Computed properties of Ta12CoRh3 (Fm-3)

This crystal was modelled from Ta3Ir (Pm-3n) by replacing 75% of the Ir by Rh in an ordered pattern, then replacing Ir by Co.

Method
r2SCAN: meta-GGA DFT (VASP), gave the structure
PBEsol: plane-wave DFT (VASP), relaxed for itself
PET-OMat-S: machine-learned potential, relaxed for itself

Computing times, on virtual CPUs of a shared Intel Xeon server
Method | k-points | One run
r2SCAN (VASP) | 6×6×6 | not given
r2SCAN (GPAW) | 6×6×6 | 27 min on 8 CPUs
PBEsol (VASP) | 6×6×6 | not given
PET-OMat-S | n/a | under 1 s on 1 CPU
One run is the wall time to compute the 16-atom cell from scratch, at fixed geometry with those k-points, plus any analysis of its bands, orbitals and charges, which differs between methods.

The properties listed below are for a state with no moment on Co. The density of states is a broadened average over interpolated bands, and can be 20% or more from the value at the Fermi level itself.

Structure
Cubic, Fm-3 (No. 202), with a = 10.245 Å
Ta 48h (0, 0.2476, 0.1247)
Rh 8c (1/4, 1/4, 1/4), 4b (0, 0, 1/2)
Co 4a (0, 0, 0)

Properties
Property | r2SCAN | PBEsol | PET-OMat-S
Formation energy (eV/atom) | −0.276 | −0.265 | −0.260
Volume per atom (Å³) | 16.80 | 16.49 | 17.02
Bulk modulus (GPa) | n/a | n/a | 205
Density of states within 0.4 eV of E_F (states/eV per atom) | 0.63 | 0.71 | n/a

It has no band gap in r2SCAN.

Stability
At 0 K, PET-OMat-S finds no imaginary vibration at the zone centre.